Relaxed structures: Hf5Zr2C3N4

In Hf5Zr2C3N4, one N atom in 12 (site 3 of 4) was replaced by O, S or Se. All runs used one cell of 42 atoms, in which the atoms and the lattice relaxed.

Hf5Zr2C3N4 (Cm), relaxed in r2SCAN+D3(BJ):
{"group": "Cm", "cell": {"a": 5.611, "b": 3.24, "c": 18.608, "beta": 95.8}, "sites": [["C", "2a", 0.0007, 0.5, 0.5019], ["C", "2a", 0.0711, 0, 0.2133], ["C", "2a", 0.1429, 0.5, 0.9289], ["Hf", "2a", 0.2145, 0.5, 0.1434], ["Hf", "2a", 0.2858, 0, 0.8578], ["Hf", "2a", 0.3573, 0.5, 0.5715], ["Hf", "2a", 0.4279, 0, 0.2839], ["Hf", "2a", 0.4993, 0.5, 0.9981], ["N", "2a", 0.2148, 0, 0.6441], ["N", "2a", 0.285, 0.5, 0.355], ["N", "2a", 0.3569, 0, 0.0708], ["N", "2a", 0.4286, 0.5, 0.7861], ["Zr", "2a", 0.0718, 0.5, 0.7152], ["Zr", "2a", 0.1435, 0, 0.4301]]}

Hf5Zr2C3N4 (Cm), relaxed in HSE06:
{"group": "Cm", "cell": {"a": 5.619, "b": 3.245, "c": 18.628, "beta": 95.81}, "sites": [["C", "2a", 0.0006, 0.5, 0.5016], ["C", "2a", 0.0712, 0, 0.2136], ["C", "2a", 0.1428, 0.5, 0.9286], ["Hf", "2a", 0.2145, 0.5, 0.1436], ["Hf", "2a", 0.2856, 0, 0.8574], ["Hf", "2a", 0.3573, 0.5, 0.5715], ["Hf", "2a", 0.428, 0, 0.2842], ["Hf", "2a", 0.4992, 0.5, 0.9979], ["N", "2a", 0.215, 0, 0.6445], ["N", "2a", 0.2853, 0.5, 0.3557], ["N", "2a", 0.3568, 0, 0.0707], ["N", "2a", 0.4283, 0.5, 0.7852], ["Zr", "2a", 0.0717, 0.5, 0.715], ["Zr", "2a", 0.1436, 0, 0.4304]]}

Hf5Zr2C3N4 (Cm), relaxed in HISS:
{"group": "Cm", "cell": {"a": 5.607, "b": 3.238, "c": 18.59, "beta": 95.81}, "sites": [["C", "2a", 0.0006, 0.5, 0.5016], ["C", "2a", 0.0712, 0, 0.2135], ["C", "2a", 0.1428, 0.5, 0.9286], ["Hf", "2a", 0.2145, 0.5, 0.1437], ["Hf", "2a", 0.2857, 0, 0.8576], ["Hf", "2a", 0.3573, 0.5, 0.5714], ["Hf", "2a", 0.428, 0, 0.2841], ["Hf", "2a", 0.4992, 0.5, 0.9977], ["N", "2a", 0.2151, 0, 0.6447], ["N", "2a", 0.2853, 0.5, 0.3557], ["N", "2a", 0.3568, 0, 0.0707], ["N", "2a", 0.4283, 0.5, 0.7851], ["Zr", "2a", 0.0717, 0.5, 0.715], ["Zr", "2a", 0.1436, 0, 0.4305]]}

O substituting for N (site 3 of 4) in Hf5Zr2C3N4 (Cm), 1 in 12, relaxed in r2SCAN:
42
Lattice="-4.8776 2.8154 0.0002 4.8776 2.8154 0.0002 0 1.8753 -18.577" pbc="T T T"
Hf -0.003 1.877 -18.547
Hf -1.626 4.686 -18.546
Hf 1.629 4.692 -18.547
C -3.253 3.753 -17.258
C 0.002 3.753 -17.258
C 3.252 3.751 -17.258
Hf 1.625 2.814 -15.956
Hf 0 5.629 -15.956
Hf -1.626 2.814 -15.903
N -0.006 1.879 -14.608
N -1.626 4.685 -14.607
N 1.632 4.694 -14.608
Zr 3.252 3.659 -13.317
Zr -3.333 3.8 -13.316
Zr 0.082 3.8 -13.316
O -1.626 2.814 -12.009
N 1.627 2.814 -11.939
N -0.001 5.63 -11.939
Hf 0.059 1.842 -10.59
Hf 1.567 4.658 -10.589
Hf -1.626 4.76 -10.588
C -3.249 3.751 -9.331
C -0.003 3.751 -9.331
C 3.252 3.756 -9.331
Zr -1.626 2.814 -8.011
Zr 1.625 2.814 -7.966
Zr 0.001 5.63 -7.966
N 0.002 1.875 -6.588
N -1.626 4.695 -6.588
N 1.624 4.691 -6.588
Hf -3.249 3.752 -5.27
Hf -0.003 3.752 -5.27
Hf 3.252 3.758 -5.27
C -1.626 2.816 -3.96
C 1.625 2.815 -3.961
C 0 5.63 -3.961
Hf -0.001 1.877 -2.662
Hf -1.626 4.693 -2.662
Hf 1.627 4.692 -2.662
N -3.252 3.754 -1.314
N 0 3.754 -1.314
N 3.252 3.754 -1.312

O substituting for N (site 3 of 4) in Hf5Zr2C3N4 (Cm), 1 in 12, relaxed in PBEsol:
42
Lattice="-4.8475 2.7979 -0.0001 4.8475 2.7979 -0.0001 0 1.8656 -18.4435" pbc="T T T"
Hf -0.003 1.867 -18.418
Hf -1.616 4.66 -18.417
Hf 1.618 4.665 -18.418
C -3.232 3.731 -17.131
C 0.001 3.731 -17.131
C 3.232 3.73 -17.131
Hf -1.616 2.798 -15.788
Hf 1.616 2.798 -15.833
Hf 0 5.596 -15.833
N -0.004 1.868 -14.498
N -1.616 4.659 -14.497
N 1.62 4.666 -14.498
Zr 3.232 3.649 -13.215
Zr -3.304 3.772 -13.215
Zr 0.072 3.772 -13.215
O -1.616 2.798 -11.915
N 1.617 2.798 -11.857
N -0.001 5.596 -11.857
Hf 0.053 1.835 -10.521
Hf 1.563 4.633 -10.521
Hf -1.616 4.724 -10.521
C -3.229 3.729 -9.261
C -0.003 3.729 -9.261
C 3.232 3.734 -9.261
Zr -1.616 2.798 -7.945
Zr 1.615 2.797 -7.908
Zr 0 5.595 -7.908
N 0.002 1.864 -6.549
N -1.616 4.666 -6.548
N 1.614 4.662 -6.549
Hf -3.229 3.73 -5.24
Hf -0.003 3.73 -5.24
Hf 3.232 3.734 -5.24
C -1.616 2.799 -3.935
C 1.615 2.798 -3.936
C 0 5.596 -3.936
Hf -0.001 1.866 -2.64
Hf -1.616 4.664 -2.64
Hf 1.617 4.664 -2.64
N -3.232 3.731 -1.306
N 0 3.731 -1.306
N 3.232 3.731 -1.304

O substituting for N (site 3 of 4) in Hf5Zr2C3N4 (Cm), 1 in 12, relaxed in r2SCAN+D3(BJ):
42
Lattice="-4.8622 2.8066 0.0002 4.8622 2.8066 0.0002 0 1.8698 -18.5174" pbc="T T T"
Hf -0.003 1.871 -18.488
Hf -1.621 4.672 -18.487
Hf 1.624 4.678 -18.488
C -3.243 3.742 -17.202
C 0.001 3.742 -17.202
C 3.241 3.739 -17.202
Hf -1.621 2.805 -15.853
Hf 1.62 2.805 -15.903
Hf 0 5.612 -15.902
N -0.006 1.873 -14.56
N -1.621 4.67 -14.56
N 1.627 4.68 -14.56
Zr 3.241 3.651 -13.272
Zr -3.32 3.787 -13.271
Zr 0.079 3.787 -13.271
O -1.621 2.805 -11.968
N 1.622 2.806 -11.901
N -0.001 5.612 -11.901
Hf 0.057 1.838 -10.558
Hf 1.564 4.644 -10.558
Hf -1.621 4.742 -10.557
C -3.239 3.74 -9.301
C -0.003 3.74 -9.301
C 3.241 3.745 -9.301
Zr -1.621 2.806 -7.984
Zr 1.62 2.805 -7.941
Zr 0 5.612 -7.941
N 0.002 1.869 -6.568
N -1.621 4.68 -6.568
N 1.619 4.676 -6.568
Hf -3.239 3.741 -5.254
Hf -0.003 3.741 -5.254
Hf 3.241 3.746 -5.254
C -1.621 2.807 -3.948
C 1.62 2.806 -3.949
C 0 5.613 -3.949
Hf -0.001 1.871 -2.653
Hf -1.621 4.678 -2.653
Hf 1.622 4.678 -2.653
N -3.241 3.742 -1.31
N 0 3.742 -1.31
N 3.241 3.742 -1.308

O substituting for N (site 3 of 4) in Hf5Zr2C3N4 (Cm), 1 in 12, relaxed in HSE06:
42
Lattice="-4.8702 2.8113 0.0005 4.8702 2.8113 0.0005 0 1.8712 -18.5336" pbc="T T T"
Hf -0.003 1.873 -18.502
Hf -1.623 4.677 -18.501
Hf 1.627 4.684 -18.502
C -3.249 3.746 -17.212
C 0.002 3.746 -17.212
C 3.247 3.743 -17.211
Hf -1.623 2.809 -15.851
Hf 1.623 2.808 -15.911
Hf 0.001 5.619 -15.91
N -0.003 1.873 -14.558
N -1.623 4.679 -14.558
N 1.627 4.685 -14.558
Zr 3.247 3.646 -13.279
Zr -3.333 3.796 -13.277
Zr 0.086 3.796 -13.277
O -1.623 2.809 -11.991
N 1.625 2.81 -11.915
N -0.002 5.621 -11.914
Hf 0.061 1.838 -10.57
Hf 1.563 4.649 -10.569
Hf -1.623 4.754 -10.568
C -3.244 3.745 -9.303
C -0.003 3.745 -9.303
C 3.247 3.75 -9.302
Zr -1.623 2.81 -7.997
Zr 1.622 2.81 -7.953
Zr 0.001 5.621 -7.952
N 0.003 1.872 -6.588
N -1.623 4.688 -6.588
N 1.62 4.683 -6.588
Hf -3.244 3.747 -5.265
Hf -0.003 3.747 -5.265
Hf 3.247 3.752 -5.265
C -1.623 2.812 -3.957
C 1.623 2.811 -3.958
C 0.001 5.622 -3.958
Hf -0.001 1.874 -2.659
Hf -1.623 4.685 -2.658
Hf 1.625 4.685 -2.658
N -3.247 3.748 -1.309
N 0 3.748 -1.309
N 3.247 3.749 -1.307

S substituting for N (site 3 of 4) in Hf5Zr2C3N4 (Cm), 1 in 12, relaxed in r2SCAN:
42
Lattice="-4.9058 2.8318 0.0004 4.9058 2.8318 0.0004 0 1.8851 -18.7568" pbc="T T T"
C -3.277 3.777 -17.477
C 0.006 3.777 -17.477
C 3.271 3.766 -17.477
Hf 1.635 2.829 -16.182
Hf 0 5.661 -16.181
Hf -1.635 2.83 -16.101
N -0.035 1.906 -14.849
N -1.635 4.677 -14.849
N 1.67 4.738 -14.848
Zr 3.271 3.576 -13.532
Zr -3.441 3.873 -13.531
Zr 0.171 3.873 -13.531
S -1.635 2.83 -12.115
N 1.636 2.83 -12.029
N -0.001 5.662 -12.029
Hf 0.11 1.823 -10.601
Hf 1.525 4.655 -10.6
Hf -1.635 4.844 -10.6
C -3.252 3.763 -9.337
C -0.019 3.763 -9.337
C 3.271 3.796 -9.337
Zr -1.635 2.83 -8.021
Zr 1.634 2.83 -7.979
Zr 0.001 5.662 -7.979
N 0.003 1.885 -6.601
N -1.635 4.723 -6.601
N 1.633 4.717 -6.601
Hf -3.267 3.773 -5.289
Hf -0.003 3.773 -5.289
Hf 3.271 3.781 -5.289
C -1.635 2.831 -3.983
C 1.635 2.831 -3.985
C 0.001 5.663 -3.984
Hf -0.001 1.888 -2.688
Hf -1.635 4.72 -2.688
Hf 1.637 4.72 -2.688
N -3.271 3.775 -1.344
N 0 3.775 -1.344
N 3.271 3.777 -1.34
Hf -1.635 2.823 -0.008
Hf 1.642 2.835 -0.009
Hf 4.899 2.835 -0.009

S substituting for N (site 3 of 4) in Hf5Zr2C3N4 (Cm), 1 in 12, relaxed in PBEsol:
42
Lattice="-4.8749 2.8138 0 4.8749 2.8138 0 0 1.8757 -18.6114" pbc="T T T"
C 3.25 3.746 -17.337
C -3.255 3.755 -17.337
C 0.005 3.755 -17.337
Hf -1.625 2.814 -15.977
Hf 1.625 2.814 -16.045
Hf 0 5.627 -16.045
N -0.031 1.894 -14.723
N -1.625 4.654 -14.723
N 1.656 4.708 -14.722
Zr 3.25 3.575 -13.419
Zr -3.403 3.84 -13.419
Zr 0.153 3.84 -13.419
S -1.625 2.814 -12.01
N 1.625 2.814 -11.951
N 0 5.627 -11.951
Hf 0.105 1.814 -10.528
Hf 1.52 4.628 -10.528
Hf -1.625 4.81 -10.527
C -3.23 3.74 -9.265
C -0.02 3.74 -9.265
C 3.25 3.775 -9.264
Zr -1.625 2.813 -7.949
Zr 1.625 2.813 -7.918
Zr 0 5.627 -7.918
N 0.003 1.874 -6.559
N -1.625 4.694 -6.559
N 1.622 4.688 -6.559
Hf -3.247 3.75 -5.257
Hf -0.003 3.75 -5.257
Hf 3.25 3.756 -5.256
C -1.625 2.814 -3.956
C 1.624 2.814 -3.957
C 0 5.628 -3.957
Hf -0.001 1.876 -2.664
Hf -1.625 4.69 -2.664
Hf 1.626 4.69 -2.664
N -3.25 3.751 -1.335
N 0 3.751 -1.335
N 3.25 3.753 -1.331
Hf -1.625 2.807 -0.01
Hf 1.63 2.817 -0.011
Hf 4.87 2.817 -0.011

S substituting for N (site 3 of 4) in Hf5Zr2C3N4 (Cm), 1 in 12, relaxed in r2SCAN+D3(BJ):
42
Lattice="-4.8899 2.8226 0.0003 4.8899 2.8226 0.0003 0 1.8797 -18.6951" pbc="T T T"
C -3.266 3.765 -17.419
C 0.006 3.765 -17.419
C 3.26 3.754 -17.419
Hf 1.63 2.82 -16.126
Hf 0 5.643 -16.125
Hf -1.63 2.821 -16.049
N -0.035 1.9 -14.799
N -1.63 4.662 -14.799
N 1.665 4.723 -14.798
Zr 3.26 3.569 -13.485
Zr -3.427 3.859 -13.485
Zr 0.167 3.859 -13.485
S -1.63 2.821 -12.073
N 1.631 2.822 -11.991
N -0.001 5.644 -11.99
Hf 0.108 1.818 -10.568
Hf 1.522 4.641 -10.568
Hf -1.63 4.828 -10.567
C -3.241 3.751 -9.307
C -0.019 3.751 -9.307
C 3.26 3.785 -9.307
Zr -1.63 2.821 -7.992
Zr 1.629 2.821 -7.954
Zr 0.001 5.644 -7.953
N 0.003 1.879 -6.581
N -1.63 4.707 -6.581
N 1.627 4.702 -6.581
Hf -3.257 3.761 -5.273
Hf -0.003 3.761 -5.273
Hf 3.26 3.768 -5.273
C -1.63 2.822 -3.97
C 1.629 2.822 -3.972
C 0.001 5.645 -3.972
Hf -0.001 1.882 -2.679
Hf -1.63 4.704 -2.678
Hf 1.631 4.704 -2.679
N -3.26 3.763 -1.34
N 0 3.763 -1.34
N 3.26 3.764 -1.336
Hf -1.63 2.814 -0.008
Hf 1.636 2.826 -0.009
Hf 4.884 2.826 -0.009

S substituting for N (site 3 of 4) in Hf5Zr2C3N4 (Cm), 1 in 12, relaxed in HSE06:
42
Lattice="-4.8982 2.8276 0.0006 4.8982 2.8276 0.0006 0 1.8808 -18.7099" pbc="T T T"
C -3.271 3.769 -17.426
C 0.006 3.769 -17.426
C 3.265 3.759 -17.426
Hf 1.632 2.823 -16.132
Hf 0.001 5.65 -16.132
Hf -1.633 2.824 -16.047
N -0.032 1.9 -14.794
N -1.633 4.672 -14.795
N 1.664 4.727 -14.793
Zr 3.265 3.566 -13.49
Zr -3.438 3.868 -13.489
Zr 0.173 3.868 -13.489
S -1.633 2.824 -12.09
N 1.634 2.826 -12.006
N -0.001 5.653 -12.006
Hf 0.11 1.82 -10.58
Hf 1.523 4.647 -10.58
Hf -1.633 4.837 -10.578
C -3.247 3.757 -9.31
C -0.019 3.757 -9.31
C 3.265 3.79 -9.309
Zr -1.633 2.825 -8.005
Zr 1.631 2.825 -7.966
Zr 0.001 5.653 -7.965
N 0.003 1.882 -6.6
N -1.633 4.715 -6.6
N 1.63 4.709 -6.6
Hf -3.262 3.768 -5.284
Hf -0.003 3.768 -5.284
Hf 3.265 3.775 -5.284
C -1.633 2.827 -3.979
C 1.632 2.827 -3.981
C 0.001 5.654 -3.981
Hf -0.001 1.885 -2.684
Hf -1.633 4.712 -2.683
Hf 1.634 4.712 -2.683
N -3.266 3.769 -1.339
N 0.001 3.769 -1.339
N 3.265 3.771 -1.335
Hf -1.633 2.818 -0.005
Hf 1.639 2.831 -0.006
Hf 4.892 2.831 -0.006

Se substituting for N (site 3 of 4) in Hf5Zr2C3N4 (Cm), 1 in 12, relaxed in r2SCAN:
42
Lattice="-4.9173 2.8386 0.0007 4.9173 2.8386 0.0007 0 1.8875 -18.8291" pbc="T T T"
C -3.287 3.785 -17.564
C 0.009 3.785 -17.564
C 3.278 3.769 -17.565
Hf 1.638 2.833 -16.278
Hf 0.001 5.672 -16.277
Hf -1.639 2.834 -16.18
N -0.048 1.916 -14.942
N -1.639 4.67 -14.942
N 1.687 4.755 -14.942
Zr 3.278 3.53 -13.619
Zr -3.495 3.908 -13.618
Zr 0.217 3.908 -13.618
Se -1.639 2.835 -12.178
N 1.64 2.837 -12.06
N -0.001 5.675 -12.059
Hf 0.136 1.812 -10.599
Hf 1.503 4.651 -10.599
Hf -1.639 4.885 -10.598
C -3.252 3.767 -9.342
C -0.026 3.767 -9.342
C 3.278 3.813 -9.342
Zr -1.639 2.835 -8.028
Zr 1.638 2.836 -7.981
Zr 0.001 5.675 -7.981
N 0.005 1.888 -6.605
N -1.639 4.736 -6.605
N 1.634 4.726 -6.605
Hf -3.275 3.782 -5.297
Hf -0.004 3.782 -5.297
Hf 3.278 3.79 -5.296
C -1.639 2.838 -3.992
C 1.638 2.838 -3.994
C 0.001 5.676 -3.993
Hf -0.001 1.892 -2.698
Hf -1.639 4.731 -2.697
Hf 1.64 4.731 -2.697
N -3.279 3.784 -1.357
N 0.001 3.784 -1.357
N 3.278 3.786 -1.351
Hf -1.639 2.827 -0.025
Hf 1.647 2.843 -0.026
Hf 4.91 2.843 -0.026

Se substituting for N (site 3 of 4) in Hf5Zr2C3N4 (Cm), 1 in 12, relaxed in PBEsol:
42
Lattice="-4.8865 2.8207 0.0003 4.8865 2.8206 0.0003 0 1.8784 -18.6822" pbc="T T T"
C 3.258 3.75 -17.423
C -3.265 3.764 -17.423
C 0.008 3.763 -17.423
Hf -1.629 2.819 -16.054
Hf 1.628 2.819 -16.14
Hf 0.001 5.639 -16.14
N -0.045 1.905 -14.813
N -1.629 4.647 -14.813
N 1.674 4.726 -14.813
Zr 3.258 3.527 -13.507
Zr -3.459 3.877 -13.506
Zr 0.201 3.877 -13.506
Se -1.629 2.819 -12.073
N 1.629 2.82 -11.985
N 0 5.64 -11.985
Hf 0.133 1.802 -10.525
Hf 1.496 4.623 -10.525
Hf -1.629 4.853 -10.524
C -3.229 3.743 -9.269
C -0.028 3.743 -9.269
C 3.258 3.793 -9.269
Zr -1.629 2.819 -7.955
Zr 1.628 2.819 -7.918
Zr 0.001 5.64 -7.918
N 0.005 1.876 -6.563
N -1.629 4.707 -6.563
N 1.624 4.697 -6.563
Hf -3.254 3.759 -5.263
Hf -0.003 3.759 -5.263
Hf 3.258 3.766 -5.263
C -1.629 2.82 -3.964
C 1.628 2.82 -3.966
C 0.001 5.641 -3.966
Hf -0.001 1.88 -2.674
Hf -1.629 4.701 -2.673
Hf 1.63 4.701 -2.674
N -3.258 3.76 -1.347
N 0 3.76 -1.347
N 3.258 3.762 -1.341
Hf -1.629 2.812 -0.027
Hf 1.635 2.824 -0.028
Hf 4.88 2.824 -0.028

Se substituting for N (site 3 of 4) in Hf5Zr2C3N4 (Cm), 1 in 12, relaxed in r2SCAN+D3(BJ):
42
Lattice="-4.9012 2.8294 0.0006 4.9012 2.8294 0.0006 0 1.8824 -18.7671" pbc="T T T"
C -3.276 3.774 -17.506
C 0.009 3.774 -17.506
C 3.267 3.758 -17.506
Hf 1.633 2.825 -16.221
Hf 0.001 5.655 -16.22
Hf -1.634 2.826 -16.128
N -0.049 1.911 -14.892
N -1.634 4.655 -14.892
N 1.682 4.741 -14.891
Zr 3.267 3.523 -13.573
Zr -3.481 3.895 -13.572
Zr 0.214 3.895 -13.572
Se -1.634 2.827 -12.136
N 1.634 2.828 -12.021
N 0 5.657 -12.021
Hf 0.134 1.807 -10.567
Hf 1.499 4.636 -10.566
Hf -1.634 4.868 -10.566
C -3.241 3.755 -9.312
C -0.027 3.755 -9.312
C 3.267 3.802 -9.312
Zr -1.634 2.827 -8
Zr 1.633 2.827 -7.956
Zr 0.001 5.657 -7.955
N 0.004 1.882 -6.585
N -1.634 4.721 -6.585
N 1.629 4.711 -6.585
Hf -3.264 3.77 -5.281
Hf -0.004 3.77 -5.281
Hf 3.267 3.778 -5.28
C -1.634 2.829 -3.98
C 1.633 2.829 -3.982
C 0.001 5.658 -3.981
Hf -0.001 1.886 -2.689
Hf -1.634 4.715 -2.688
Hf 1.635 4.715 -2.688
N -3.268 3.772 -1.353
N 0 3.772 -1.353
N 3.267 3.773 -1.347
Hf -1.634 2.819 -0.025
Hf 1.641 2.834 -0.026
Hf 4.894 2.834 -0.026

Se substituting for N (site 3 of 4) in Hf5Zr2C3N4 (Cm), 1 in 12, relaxed in HSE06:
42
Lattice="-4.9096 2.8345 0.0009 4.9096 2.8345 0.0009 0 1.8837 -18.7797" pbc="T T T"
C -3.281 3.778 -17.51
C 0.008 3.778 -17.51
C 3.273 3.764 -17.51
Hf 1.636 2.828 -16.224
Hf 0.001 5.662 -16.223
Hf -1.637 2.83 -16.123
N -0.045 1.91 -14.884
N -1.637 4.666 -14.885
N 1.681 4.745 -14.884
Zr 3.273 3.524 -13.575
Zr -3.49 3.903 -13.573
Zr 0.217 3.903 -13.573
Se -1.637 2.83 -12.15
N 1.637 2.832 -12.038
N -0.001 5.667 -12.037
Hf 0.135 1.809 -10.579
Hf 1.501 4.644 -10.578
Hf -1.637 4.877 -10.577
C -3.247 3.761 -9.315
C -0.026 3.761 -9.315
C 3.273 3.807 -9.314
Zr -1.637 2.83 -8.012
Zr 1.635 2.831 -7.968
Zr 0.002 5.666 -7.967
N 0.005 1.885 -6.604
N -1.637 4.729 -6.604
N 1.631 4.719 -6.603
Hf -3.27 3.776 -5.291
Hf -0.003 3.776 -5.291
Hf 3.273 3.785 -5.291
C -1.637 2.833 -3.988
C 1.636 2.833 -3.99
C 0.001 5.668 -3.989
Hf -0.001 1.889 -2.692
Hf -1.637 4.724 -2.691
Hf 1.638 4.724 -2.692
N -3.274 3.778 -1.351
N 0.001 3.778 -1.351
N 3.273 3.78 -1.346
Hf -1.637 2.823 -0.021
Hf 1.644 2.839 -0.023
Hf 4.902 2.839 -0.023

Se substituting for N (site 3 of 4) in Hf5Zr2C3N4 (Cm), 1 in 12, relaxed in HISS:
42
Lattice="-4.8984 2.828 0.001 4.8984 2.828 0.001 0 1.8789 -18.7443" pbc="T T T"
C -3.274 3.769 -17.477
C 0.008 3.769 -17.477
C 3.266 3.755 -17.478
Hf 1.632 2.821 -16.195
Hf 0.001 5.649 -16.194
Hf -1.633 2.822 -16.097
N -0.045 1.905 -14.858
N -1.633 4.654 -14.859
N 1.678 4.733 -14.857
Zr 3.266 3.515 -13.551
Zr -3.481 3.893 -13.549
Zr 0.216 3.893 -13.549
Se -1.633 2.823 -12.126
N 1.634 2.826 -12.011
N -0.001 5.654 -12.01
Hf 0.136 1.805 -10.558
Hf 1.497 4.633 -10.557
Hf -1.633 4.866 -10.557
C -3.241 3.753 -9.298
C -0.025 3.753 -9.298
C 3.266 3.797 -9.297
Zr -1.633 2.824 -7.999
Zr 1.631 2.825 -7.956
Zr 0.002 5.653 -7.955
N 0.005 1.881 -6.592
N -1.633 4.717 -6.591
N 1.628 4.709 -6.591
Hf -3.263 3.767 -5.278
Hf -0.003 3.767 -5.278
Hf 3.266 3.775 -5.277
C -1.633 2.827 -3.98
C 1.632 2.827 -3.982
C 0.001 5.655 -3.981
Hf -0.001 1.884 -2.689
Hf -1.633 4.713 -2.688
Hf 1.634 4.712 -2.688
N -3.267 3.769 -1.348
N 0.001 3.769 -1.348
N 3.266 3.771 -1.343
Hf -1.633 2.817 -0.019
Hf 1.64 2.832 -0.02
Hf 4.891 2.832 -0.02
